Relaxed structures: Ba2Ag3In4Ga

One point defect at a time was put into Ba2Ag3In4Ga: Ag vacancy (4-fold site); Ba vacancy. The perfect cell has 30 atoms. Its lattice was held, and the atoms relaxed.

Ba2Ag3In4Ga (P-4m2), relaxed in r2SCAN (our DFT code):
{"group": "P-4m2", "cell": {"a": 4.796, "c": 11.644}, "sites": [["Ag", "1a", 0, 0, 0], ["Ag", "2g", 0, 0.5, 0.367], ["Ba", "2g", 0, 0.5, 0.7554], ["Ga", "1b", 0.5, 0.5, 0], ["In", "1c", 0.5, 0.5, 0.5], ["In", "1d", 0, 0, 0.5], ["In", "2g", 0, 0.5, 0.1265]]}

Ba2Ag3In4Ga (started in P-4m2), relaxed in PBEsol (our DFT code) (doubtful: it relaxed to a cell whose proportions differ from the given one's by over 8%):
{"group": "C222", "cell": {"a": 6.707, "b": 6.709, "c": 11.479}, "sites": [["Ag", "2a", 0, 0, 0], ["Ag", "4k", 0.25, 0.25, 0.6328], ["Ba", "4k", 0.25, 0.25, 0.2447], ["Ga", "2b", 0, 0.5, 0], ["In", "2c", 0, 0.5, 0.5], ["In", "2d", 0, 0, 0.5], ["In", "4k", 0.25, 0.25, 0.8721]]}

Ba2Ag3In4Ga (P-4m2), relaxed in optB88-vdW (CP2K):
{"group": "P-4m2", "cell": {"a": 4.874, "c": 11.737}, "sites": [["Ag", "1a", 0, 0, 0], ["Ag", "2g", 0, 0.5, 0.3662], ["Ba", "2g", 0, 0.5, 0.7556], ["Ga", "1b", 0.5, 0.5, 0], ["In", "1c", 0.5, 0.5, 0.5], ["In", "1d", 0, 0, 0.5], ["In", "2g", 0, 0.5, 0.1273]]}

A neutral Ag vacancy (4-fold site) in Ba2Ag3In4Ga (P-4m2), 30-atom cell, relaxed in r2SCAN (our DFT code):
{"group": "C222", "cell": {"a": 6.782, "b": 20.347, "c": 11.644}, "sites": [["Ag", "4g", 0, 0.3496, 0], ["Ag", "4k", 0.25, 0.25, 0.3551], ["Ag", "8l", 0.245, 0.0843, 0.6346], ["Ba", "4k", 0.25, 0.25, 0.7676], ["Ba", "8l", 0.2364, 0.4135, 0.2496], ["Ga", "2b", 0, 0.5, 0], ["Ga", "4g", 0, 0.162, 0], ["In", "2c", 0, 0.5, 0.5], ["In", "2d", 0, 0, 0.5], ["In", "4h", 0, 0.1701, 0.5], ["In", "4h", 0, 0.3295, 0.5], ["In", "4k", 0.25, 0.25, 0.1096], ["In", "8l", 0.2073, 0.0684, 0.8816]]}

A neutral Ag vacancy (4-fold site) in Ba2Ag3In4Ga (P-4m2), 30-atom cell, relaxed in PBEsol (our DFT code) (doubtful: it relaxed to a cell whose proportions differ from the given one's by over 8%):
{"group": "C222", "cell": {"a": 6.707, "b": 20.126, "c": 11.479}, "sites": [["Ag", "4g", 0, 0.3519, 0], ["Ag", "4k", 0.25, 0.25, 0.3542], ["Ag", "8l", 0.2443, 0.0843, 0.6357], ["Ba", "4k", 0.25, 0.25, 0.7694], ["Ba", "8l", 0.2324, 0.4124, 0.2507], ["Ga", "2b", 0, 0.5, 0], ["Ga", "4g", 0, 0.1616, 0], ["In", "2c", 0, 0.5, 0.5], ["In", "2d", 0, 0, 0.5], ["In", "4h", 0, 0.17, 0.5], ["In", "4h", 0, 0.3295, 0.5], ["In", "4k", 0.25, 0.25, 0.1093], ["In", "8l", 0.198, 0.0652, 0.8813]]}

A neutral Ag vacancy (4-fold site) in Ba2Ag3In4Ga (P-4m2), 30-atom cell, relaxed in optB88-vdW (CP2K):
{"group": "C222", "cell": {"a": 6.892, "b": 20.677, "c": 11.737}, "sites": [["Ag", "4g", 0, 0.3499, 0], ["Ag", "4k", 0.25, 0.25, 0.354], ["Ag", "8l", 0.2456, 0.0847, 0.6366], ["Ba", "4k", 0.25, 0.25, 0.7681], ["Ba", "8l", 0.2349, 0.4131, 0.2502], ["Ga", "2b", 0, 0.5, 0], ["Ga", "4g", 0, 0.1619, 0], ["In", "2c", 0, 0.5, 0.5], ["In", "2d", 0, 0, 0.5], ["In", "4h", 0, 0.1699, 0.5], ["In", "4h", 0, 0.3293, 0.5], ["In", "4k", 0.25, 0.25, 0.1101], ["In", "8l", 0.2021, 0.0666, 0.881]]}

A neutral Ba vacancy in Ba2Ag3In4Ga (P-4m2), 30-atom cell, relaxed in r2SCAN (our DFT code):
29
Lattice="-4.7954 -4.7954 0 -4.796 9.5914 0 0 0 -11.6435" pbc="T T T"
Ga -2.398 2.398 -11.642
Ga -7.183 2.673 -11.6
Ag -9.27 4.796 -11.641
Ag -5.117 4.796 -11.641
Ga -7.205 6.919 -11.6
In -2.194 -0.187 -10.31
In -2.602 4.983 -10.31
In -7.194 4.796 -9.737
Ba -4.846 -2.353 -8.858
Ba -4.745 2.353 -8.858
Ag -7.148 -0.046 -7.517
Ag -2.443 0.046 -7.517
Ag -7.194 4.796 -7.03
In -2.391 -2.257 -5.851
In -4.796 0 -5.867
In -0.134 -0.007 -5.856
In -7.2 2.257 -5.851
In -2.398 2.398 -5.859
In -4.661 4.803 -5.856
Ag -4.832 -2.362 -4.274
Ag -4.76 2.363 -4.274
Ag -4.796 7.194 -4.255
Ba -7.194 4.796 -3.016
Ba -7.187 -0.009 -2.783
Ba -2.404 0.01 -2.783
In -4.791 -2.418 -1.46
In -4.801 2.419 -1.46
In -4.796 7.194 -1.414
Ag -4.796 0 -0.025

A neutral Ba vacancy in Ba2Ag3In4Ga (P-4m2), 30-atom cell, relaxed in PBEsol (our DFT code) (doubtful: it relaxed to a cell whose proportions differ from the given one's by over 8%):
29
Lattice="-4.7425 -4.7425 0 -4.7444 9.4869 0 0 0 -11.4787" pbc="T T T"
Ga -2.372 2.372 -11.464
Ga -7.111 2.685 -11.446
Ga -7.119 6.803 -11.446
In -2.153 -0.207 -10.173
In -2.591 4.951 -10.173
In -7.115 4.744 -9.541
Ba -4.803 -2.318 -8.744
Ba -4.683 2.32 -8.744
Ag -7.062 -0.052 -7.428
Ag -2.424 0.053 -7.428
Ag -7.115 4.744 -6.877
In -2.38 -2.217 -5.764
In -4.743 0.001 -5.784
In -0.149 0.008 -5.764
In -7.107 2.218 -5.764
In -2.372 2.372 -5.782
In -4.595 4.736 -5.764
Ag -4.785 -2.329 -4.207
Ag -4.702 2.331 -4.207
Ag -4.744 7.115 -4.214
Ba -7.115 4.744 -2.998
Ba -2.378 0.013 -2.731
Ba -2.365 4.73 -2.731
In -4.735 -2.392 -1.447
In -4.751 2.393 -1.447
In -4.744 7.115 -1.428
Ag -4.743 0.001 -0.01
Ag -9.145 4.74 0
Ag -5.085 4.748 0

A neutral Ba vacancy in Ba2Ag3In4Ga (P-4m2), 30-atom cell, relaxed in optB88-vdW (CP2K):
29
Lattice="-4.8736 -4.8736 0 -4.8736 9.7472 0 0 0 -11.7369" pbc="T T T"
Ga -2.437 2.437 -11.691
Ga -7.33 2.668 -11.691
Ga -7.291 7.079 -11.691
In -2.258 -0.178 -10.353
In -2.616 5.052 -10.353
In -7.31 4.874 -9.878
Ba -4.918 -2.406 -8.923
Ba -4.829 2.406 -8.923
Ag -7.235 -0.066 -7.564
Ag -2.512 0.066 -7.564
Ag -7.31 4.874 -7.136
In -2.442 -2.306 -5.907
In -4.874 0 -5.881
In -0.129 -0.01 -5.927
In -7.305 2.306 -5.907
In -2.437 2.437 -5.882
In -4.745 4.884 -5.927
Ag -4.904 -2.418 -4.286
Ag -4.843 2.418 -4.286
Ag -4.874 7.31 -4.315
Ba -7.31 4.874 -3.024
Ba -2.442 0.016 -2.808
Ba -2.431 4.857 -2.808
In -4.861 -2.45 -1.465
In -4.886 2.45 -1.465
In -4.874 7.31 -1.489
Ag -4.874 0 -0.004
Ag -9.494 4.857 -0.019
Ag -5.127 4.89 -0.019
